La2MnAlO6 (P4/mmm)

La2MnAlO6 was derived from La2FeAlO6 (P4/mmm; itself made from LaAlO3 by substitution) by replacing Fe by Mn.

How was it computed?
Quantum ESPRESSO relaxed the cell in LDA, with GBRV 1.5 ultrasoft LDA pseudopotentials, cutoffs of 40 Ry for the orbitals and 320 Ry for the density, and Gaussian smearing of 0.1 eV. A copy was also relaxed with the machine-learned potential CHGNet 0.3.0.

Computing times, on virtual CPUs of a shared server
Method | k-points | One run
LDA (Quantum ESPRESSO) | 9×9×4 | 2.3 min on 8 CPUs
CHGNet 0.3.0 | n/a | under 1 s on 1 CPU
One run is the wall time to compute the 10-atom cell from scratch, at fixed geometry with those k-points, plus any analysis of its bands, orbitals and charges, which differs between methods.

A machine-learned potential finds that this structure, once disturbed, distorts and gains at least 38 meV per atom. LDA often misses the gap of magnetic compounds like this one. The formation energy's elemental references include antiferromagnetic fcc Mn. The density of states is a broadened average over interpolated bands, and can be 20% or more from the value at the Fermi level itself. Bulk La2MnAlO6 was computed with parallel spins. At its relaxed geometry under LDA, one antiparallel start ends about 250 meV per magnetic atom higher, and no other order was tried.

Where are the atoms?
The crystal is tetragonal (P4/mmm). Its primitive cell in POSCAR format:
La2MnAlO6
1.0
3.7575 0 0
0 3.7575 0
0 0 7.524
O Al Mn La
6 1 1 2
Direct
0 0.5 0
0 0 0.2525
0.5 0 0
0 0.5 0.5
0 0 0.7475
0.5 0 0.5
0 0 0.5
0 0 0
0.5 0.5 0.2487
0.5 0.5 0.7513

What does the calculation predict?
Property | LDA | CHGNet 0.3.0
Formation energy (eV/atom) | −3.316 | n/a
Spin moment per atom (μB) | 0.25 | n/a
Volume per atom (Å³) | 10.62 | 11.67
Bulk modulus (GPa) | n/a | 183
Density of states at E_F (states/eV per atom) | 0.31 | n/a

It has no band gap in LDA, and the states at the Fermi level are mainly Mn d.

What is known of its stability?
At 0 K, CHGNet 0.3.0 finds it unstable, with imaginary vibration at the zone centre (down to 90i cm⁻¹).